Relaxed structures: IrSn

The amount of Ca in IrSn was varied, by putting it in place of one Sn atom in cells of 72, 48 and 32 atoms. In each cell the atoms and the lattice relaxed.

IrSn (P63/mmc), relaxed in LDA (VASP):
{"group": "P6_3/mmc", "cell": {"a": 3.957, "c": 5.583}, "sites": [["Ir", "2a", 0, 0, 0], ["Sn", "2c", "1/3", "2/3", 0.25]]}

Ca substituting for Sn in IrSn (P63/mmc), 2.78% Ca, relaxed in r2SCAN (our DFT code):
{"group": "P-6m2", "cell": {"a": 11.973, "c": 11.303}, "sites": [["Ca", "1a", 0, 0, 0], ["Ir", "6n", 0.2206, 0.1103, 0.3735], ["Ir", "6n", 0.2218, 0.4435, 0.3739], ["Ir", "6n", 0.2227, 0.4455, 0.1255], ["Ir", "6n", 0.2398, 0.1199, 0.1277], ["Ir", "6n", 0.5537, 0.1074, 0.3776], ["Ir", "6n", 0.5559, 0.1119, 0.1259], ["Sn", "1b", 0, 0, 0.5], ["Sn", "1c", "1/3", "2/3", 0], ["Sn", "1d", "1/3", "2/3", 0.5], ["Sn", "1e", "2/3", "1/3", 0], ["Sn", "1f", "2/3", "1/3", 0.5], ["Sn", "6l", 0.0014, 0.336, 0], ["Sn", "6m", 0.0015, 0.3304, 0.5], ["Sn", "6n", 0.1097, 0.2195, 0.2435], ["Sn", "6n", 0.111, 0.5555, 0.2497], ["Sn", "6n", 0.4505, 0.2253, 0.2564]]}

Ca substituting for Sn in IrSn (P63/mmc), 2.78% Ca, relaxed in PBEsol (our DFT code):
{"group": "P-6m2", "cell": {"a": 11.95, "c": 11.218}, "sites": [["Ca", "1b", 0, 0, 0.5], ["Ir", "6n", 0.2203, 0.1102, 0.1266], ["Ir", "6n", 0.2216, 0.4431, 0.1261], ["Ir", "6n", 0.2228, 0.4456, 0.3744], ["Ir", "6n", 0.2393, 0.1196, 0.3731], ["Ir", "6n", 0.5538, 0.1076, 0.1225], ["Ir", "6n", 0.556, 0.1119, 0.374], ["Sn", "1a", 0, 0, 0], ["Sn", "1c", "1/3", "2/3", 0], ["Sn", "1d", "1/3", "2/3", 0.5], ["Sn", "1e", "2/3", "1/3", 0], ["Sn", "1f", "2/3", "1/3", 0.5], ["Sn", "6l", 0.0012, 0.3303, 0], ["Sn", "6m", 0.0017, 0.3366, 0.5], ["Sn", "6n", 0.1096, 0.2193, 0.2567], ["Sn", "6n", 0.1111, 0.5555, 0.25], ["Sn", "6n", 0.4501, 0.2251, 0.2438]]}

Ca substituting for Sn in IrSn (P63/mmc), 4.17% Ca, relaxed in r2SCAN (our DFT code):
{"group": "R32", "cell": {"a": 13.847, "c": 16.931}, "sites": [["Ca", "3a", 0, 0, 0], ["Ir", "18f", 0, 0.8213, 0.9165], ["Ir", "18f", 0.0002, 0.837, 0.4159], ["Ir", "18f", 0.0004, 0.8339, 0.2483], ["Ir", "18f", 0.0012, 0.3367, 0.916], ["Sn", "6c", 0, 0, 0.3292], ["Sn", "9d", 0, 0.5021, 0], ["Sn", "9e", 0, 0.1665, 0.5], ["Sn", "9e", 0, 0.6735, 0.5], ["Sn", "18f", 0.0002, 0.1651, 0.8385], ["Sn", "18f", 0.0035, 0.4993, 0.3333]]}

Ca substituting for Sn in IrSn (P63/mmc), 4.17% Ca, relaxed in PBEsol (our DFT code):
{"group": "R32", "cell": {"a": 13.821, "c": 16.798}, "sites": [["Ca", "3a", 0, 0, 0], ["Ir", "18f", 0.0001, 0.8216, 0.917], ["Ir", "18f", 0.0002, 0.8371, 0.4159], ["Ir", "18f", 0.0004, 0.834, 0.248], ["Ir", "18f", 0.0014, 0.337, 0.916], ["Sn", "6c", 0, 0, 0.3291], ["Sn", "9d", 0, 0.5023, 0], ["Sn", "9e", 0, 0.1666, 0.5], ["Sn", "9e", 0, 0.6733, 0.5], ["Sn", "18f", 0.0002, 0.1651, 0.8387], ["Sn", "18f", 0.0039, 0.4993, 0.3333]]}

Ca substituting for Sn in IrSn (P63/mmc), 6.25% Ca, relaxed in r2SCAN (our DFT code):
{"group": "P-6m2", "cell": {"a": 7.991, "c": 11.333}, "sites": [["Ca", "1a", 0, 0, 0], ["Ir", "2h", "1/3", "2/3", 0.1278], ["Ir", "2h", "1/3", "2/3", 0.3714], ["Ir", "6n", 0.3272, 0.1636, 0.3759], ["Ir", "6n", 0.361, 0.1805, 0.1286], ["Sn", "1b", 0, 0, 0.5], ["Sn", "2i", "2/3", "1/3", 0.2678], ["Sn", "3j", 0.0056, 0.5028, 0], ["Sn", "3k", 0.005, 0.5025, 0.5], ["Sn", "6n", 0.1633, 0.3266, 0.2439]]}

Ca substituting for Sn in IrSn (P63/mmc), 6.25% Ca, relaxed in PBEsol (our DFT code):
{"group": "P-6m2", "cell": {"a": 7.976, "c": 11.242}, "sites": [["Ca", "1a", 0, 0, 0], ["Ir", "2h", "1/3", "2/3", 0.128], ["Ir", "2h", "1/3", "2/3", 0.3713], ["Ir", "6n", 0.3274, 0.1637, 0.3759], ["Ir", "6n", 0.3601, 0.1801, 0.1278], ["Sn", "1b", 0, 0, 0.5], ["Sn", "2i", "2/3", "1/3", 0.2672], ["Sn", "3j", 0.0064, 0.5032, 0], ["Sn", "3k", 0.005, 0.5025, 0.5], ["Sn", "6n", 0.1632, 0.3263, 0.2441]]}

Ca substituting for Sn in IrSn (P63/mmc), 6.25% Ca, relaxed in LDA (VASP):
{"group": "P-6m2", "cell": {"a": 7.928, "c": 11.211}, "sites": [["Ca", "1a", 0, 0, 0], ["Ir", "2h", "1/3", "2/3", 0.1277], ["Ir", "2h", "1/3", "2/3", 0.3717], ["Ir", "6n", 0.3276, 0.1638, 0.3758], ["Ir", "6n", 0.3586, 0.1793, 0.1275], ["Sn", "1b", 0, 0, 0.5], ["Sn", "2i", "2/3", "1/3", 0.2658], ["Sn", "3j", 0.0059, 0.503, 0], ["Sn", "3k", 0.0044, 0.5022, 0.5], ["Sn", "6n", 0.1634, 0.3268, 0.2444]]}
